Relaxed structures: Sr2CuO2Cl2

In Sr2CuO2Cl2, one Cl atom in 10 was replaced by S, Te or I. All runs used one cell of 35 atoms, in which the atoms and the lattice relaxed.

Sr2CuO2Cl2 (I4/mmm), relaxed in PBEsol:
{"group": "I4/mmm", "cell": {"a": 3.924, "c": 15.593}, "sites": [["Cl", "4e", 0, 0, 0.1834], ["Cu", "2a", 0, 0, 0], ["O", "4c", 0, 0.5, 0], ["Sr", "4e", 0, 0, 0.3923]]}

Sr2CuO2Cl2 (I4/mmm), relaxed in HSEsol:
{"group": "I4/mmm", "cell": {"a": 3.913, "c": 15.584}, "sites": [["Cl", "4e", 0, 0, 0.1828], ["Cu", "2a", 0, 0, 0], ["O", "4c", 0, 0.5, 0], ["Sr", "4e", 0, 0, 0.3931]]}

Sr2CuO2Cl2 (I4/mmm), relaxed in HSE06:
{"group": "I4/mmm", "cell": {"a": 3.954, "c": 16.038}, "sites": [["Cl", "4e", 0, 0, 0.1807], ["Cu", "2a", 0, 0, 0], ["O", "4c", 0, 0.5, 0], ["Sr", "4e", 0, 0, 0.3949]]}

S substituting for Cl in Sr2CuO2Cl2 (I4/mmm), 1 in 10, relaxed in r2SCAN:
{"group": "I4", "cell": {"a": 8.861, "c": 15.732}, "sites": [["Cl", "2a", 0, 0, 0.6264], ["Cl", "8c", 0.0967, 0.7041, 0.4836], ["Cl", "8c", 0.0989, 0.7006, 0.117], ["Cu", "2a", 0, 0, 0.8116], ["Cu", "8c", 0.0992, 0.7006, 0.2992], ["O", "4b", 0, 0.5, 0.2992], ["O", "8c", 0.0995, 0.199, 0.2985], ["O", "8c", 0.1033, 0.2063, 0.8003], ["S", "2a", 0, 0, 0.9617], ["Sr", "2a", 0, 0, 0.1894], ["Sr", "2a", 0, 0, 0.4058], ["Sr", "8c", 0.0999, 0.6995, 0.9097], ["Sr", "8c", 0.1001, 0.7, 0.6935]]}

S substituting for Cl in Sr2CuO2Cl2 (I4/mmm), 1 in 10, relaxed in PBEsol:
{"group": "I4", "cell": {"a": 8.798, "c": 15.49}, "sites": [["Cl", "2a", 0, 0, 0.6261], ["Cl", "8c", 0.097, 0.7041, 0.4847], ["Cl", "8c", 0.0987, 0.7014, 0.1159], ["Cu", "2a", 0, 0, 0.8114], ["Cu", "8c", 0.0992, 0.7005, 0.2993], ["O", "4b", 0, 0.5, 0.2992], ["O", "8c", 0.0996, 0.1989, 0.2986], ["O", "8c", 0.1029, 0.2057, 0.8004], ["S", "2a", 0, 0, 0.9612], ["Sr", "2a", 0, 0, 0.1893], ["Sr", "2a", 0, 0, 0.4069], ["Sr", "8c", 0.1002, 0.6998, 0.6927], ["Sr", "8c", 0.1002, 0.6989, 0.9102]]}

S substituting for Cl in Sr2CuO2Cl2 (I4/mmm), 1 in 10, relaxed in HSEsol:
{"group": "I4", "cell": {"a": 8.778, "c": 15.459}, "sites": [["Cl", "2a", 0, 0, 0.6296], ["Cl", "8c", 0.096, 0.7051, 0.4843], ["Cl", "8c", 0.0985, 0.7008, 0.1162], ["Cu", "2a", 0, 0, 0.8105], ["Cu", "8c", 0.0981, 0.7015, 0.2989], ["O", "4b", 0, 0.5, 0.299], ["O", "8c", 0.0994, 0.1988, 0.2982], ["O", "8c", 0.1054, 0.21, 0.8007], ["S", "2a", 0, 0, 0.961], ["Sr", "2a", 0, 0, 0.1882], ["Sr", "2a", 0, 0, 0.4061], ["Sr", "8c", 0.0995, 0.7001, 0.9097], ["Sr", "8c", 0.1, 0.7, 0.6936]]}

S substituting for Cl in Sr2CuO2Cl2 (I4/mmm), 1 in 10, relaxed in HSE06:
{"group": "I4", "cell": {"a": 8.881, "c": 15.868}, "sites": [["Cl", "2a", 0, 0, 0.6333], ["Cl", "8c", 0.0954, 0.7055, 0.4828], ["Cl", "8c", 0.0982, 0.7018, 0.1176], ["Cu", "2a", 0, 0, 0.8102], ["Cu", "8c", 0.098, 0.7016, 0.2989], ["O", "4b", 0, 0.5, 0.299], ["O", "8c", 0.0991, 0.199, 0.2983], ["O", "8c", 0.106, 0.2113, 0.8006], ["S", "2a", 0, 0, 0.9566], ["Sr", "2a", 0, 0, 0.1908], ["Sr", "2a", 0, 0, 0.4045], ["Sr", "8c", 0.0996, 0.7002, 0.9082], ["Sr", "8c", 0.1001, 0.6995, 0.6952]]}

Te substituting for Cl in Sr2CuO2Cl2 (I4/mmm), 1 in 10, relaxed in r2SCAN:
{"group": "I4", "cell": {"a": 8.878, "c": 16.224}, "sites": [["Cl", "2a", 0, 0, 0.6266], ["Cl", "8c", 0.097, 0.705, 0.4801], ["Cl", "8c", 0.1006, 0.6962, 0.1228], ["Cu", "2a", 0, 0, 0.8107], ["Cu", "8c", 0.1007, 0.7003, 0.2978], ["O", "4b", 0, 0.5, 0.2977], ["O", "8c", 0.0987, 0.199, 0.298], ["O", "8c", 0.1025, 0.2043, 0.8003], ["Sr", "2a", 0, 0, 0.1951], ["Sr", "2a", 0, 0, 0.4038], ["Sr", "8c", 0.1002, 0.7011, 0.6946], ["Sr", "8c", 0.1038, 0.6904, 0.9036], ["Te", "2a", 0, 0, 0.9789]]}

Te substituting for Cl in Sr2CuO2Cl2 (I4/mmm), 1 in 10, relaxed in PBEsol:
{"group": "I4", "cell": {"a": 8.824, "c": 15.867}, "sites": [["Cl", "2a", 0, 0, 0.6253], ["Cl", "8c", 0.098, 0.7047, 0.4822], ["Cl", "8c", 0.1002, 0.6978, 0.1206], ["Cu", "2a", 0, 0, 0.8104], ["Cu", "8c", 0.1008, 0.7003, 0.2979], ["O", "4b", 0, 0.5, 0.2974], ["O", "8c", 0.0987, 0.199, 0.2983], ["O", "8c", 0.1023, 0.2037, 0.8005], ["Sr", "2a", 0, 0, 0.1953], ["Sr", "2a", 0, 0, 0.4058], ["Sr", "8c", 0.1001, 0.7008, 0.6933], ["Sr", "8c", 0.1042, 0.6893, 0.9049], ["Te", "2a", 0, 0, 0.9781]]}

Te substituting for Cl in Sr2CuO2Cl2 (I4/mmm), 1 in 10, relaxed in HSEsol:
{"group": "I4", "cell": {"a": 8.792, "c": 15.952}, "sites": [["Cl", "2a", 0, 0, 0.6279], ["Cl", "8c", 0.0969, 0.7056, 0.4806], ["Cl", "8c", 0.1004, 0.6964, 0.1219], ["Cu", "2a", 0, 0, 0.8098], ["Cu", "8c", 0.1001, 0.7009, 0.2976], ["O", "4b", 0, 0.5, 0.2975], ["O", "8c", 0.0986, 0.1991, 0.2978], ["O", "8c", 0.1038, 0.2069, 0.8011], ["Sr", "2a", 0, 0, 0.1947], ["Sr", "2a", 0, 0, 0.4042], ["Sr", "8c", 0.1001, 0.7012, 0.6947], ["Sr", "8c", 0.1034, 0.6909, 0.9038], ["Te", "2a", 0, 0, 0.9789]]}

Te substituting for Cl in Sr2CuO2Cl2 (I4/mmm), 1 in 10, relaxed in HSE06:
{"group": "I4", "cell": {"a": 8.831, "c": 17.081}, "sites": [["Cl", "2a", 0, 0, 0.6321], ["Cl", "8c", 0.0943, 0.7053, 0.4709], ["Cl", "8c", 0.1013, 0.695, 0.1299], ["Cu", "2a", 0, 0, 0.8097], ["Cu", "8c", 0.1001, 0.7002, 0.298], ["O", "4b", 0, 0.5, 0.298], ["O", "8c", 0.0992, 0.1992, 0.297], ["O", "8c", 0.1022, 0.2044, 0.801], ["Sr", "2a", 0, 0, 0.1969], ["Sr", "2a", 0, 0, 0.3969], ["Sr", "8c", 0.1001, 0.7017, 0.7006], ["Sr", "8c", 0.1027, 0.6941, 0.8993], ["Te", "2a", 0, 0, 0.9817]]}

I substituting for Cl in Sr2CuO2Cl2 (I4/mmm), 1 in 10, relaxed in r2SCAN:
{"group": "I4", "cell": {"a": 8.833, "c": 16.714}, "sites": [["Cl", "2a", 0, 0, 0.6227], ["Cl", "8c", 0.0996, 0.701, 0.4759], ["Cl", "8c", 0.1016, 0.6944, 0.1265], ["Cu", "2a", 0, 0, 0.8007], ["Cu", "8c", 0.1007, 0.6999, 0.2987], ["I", "2a", 0, 0, 0.9943], ["O", "4b", 0, 0.5, 0.2988], ["O", "8c", 0.0995, 0.1997, 0.2993], ["O", "8c", 0.0999, 0.1997, 0.7994], ["Sr", "2a", 0, 0, 0.2001], ["Sr", "2a", 0, 0, 0.4024], ["Sr", "8c", 0.1004, 0.7012, 0.6969], ["Sr", "8c", 0.1024, 0.6938, 0.8989]]}

I substituting for Cl in Sr2CuO2Cl2 (I4/mmm), 1 in 10, relaxed in PBEsol:
{"group": "I4", "cell": {"a": 8.772, "c": 16.324}, "sites": [["Cl", "2a", 0, 0, 0.6202], ["Cl", "8c", 0.1005, 0.7006, 0.478], ["Cl", "8c", 0.1015, 0.6949, 0.1244], ["Cu", "2a", 0, 0, 0.8012], ["Cu", "8c", 0.1008, 0.6999, 0.2987], ["I", "2a", 0, 0, 0.9946], ["O", "4b", 0, 0.5, 0.2986], ["O", "8c", 0.0994, 0.1997, 0.2998], ["O", "8c", 0.0999, 0.1997, 0.7991], ["Sr", "2a", 0, 0, 0.1997], ["Sr", "2a", 0, 0, 0.4049], ["Sr", "8c", 0.1003, 0.7012, 0.695], ["Sr", "8c", 0.1025, 0.6934, 0.9006]]}

I substituting for Cl in Sr2CuO2Cl2 (I4/mmm), 1 in 10, relaxed in HSEsol:
{"group": "I4", "cell": {"a": 8.743, "c": 16.458}, "sites": [["Cl", "2a", 0, 0, 0.6225], ["Cl", "8c", 0.1, 0.7009, 0.4759], ["Cl", "8c", 0.1016, 0.6946, 0.1261], ["Cu", "2a", 0, 0, 0.8006], ["Cu", "8c", 0.1007, 0.6999, 0.2987], ["I", "2a", 0, 0, 0.9948], ["O", "4b", 0, 0.5, 0.2988], ["O", "8c", 0.0995, 0.1997, 0.2993], ["O", "8c", 0.0998, 0.1995, 0.7995], ["Sr", "2a", 0, 0, 0.2001], ["Sr", "2a", 0, 0, 0.4025], ["Sr", "8c", 0.1004, 0.7011, 0.6969], ["Sr", "8c", 0.1023, 0.6938, 0.8991]]}

I substituting for Cl in Sr2CuO2Cl2 (I4/mmm), 1 in 10, relaxed in HSE06:
{"group": "I4", "cell": {"a": 8.803, "c": 17.889}, "sites": [["Cl", "2a", 0, 0, 0.6346], ["Cl", "8c", 0.0979, 0.7019, 0.464], ["Cl", "8c", 0.1017, 0.6958, 0.1358], ["Cu", "2a", 0, 0, 0.801], ["Cu", "8c", 0.1004, 0.7, 0.2987], ["I", "2a", 0, 0, 0.9922], ["O", "4b", 0, 0.5, 0.299], ["O", "8c", 0.0997, 0.1994, 0.8004], ["O", "8c", 0.0998, 0.1998, 0.2982], ["Sr", "2a", 0, 0, 0.2036], ["Sr", "2a", 0, 0, 0.3929], ["Sr", "8c", 0.1001, 0.7008, 0.7047], ["Sr", "8c", 0.1019, 0.6955, 0.8928]]}
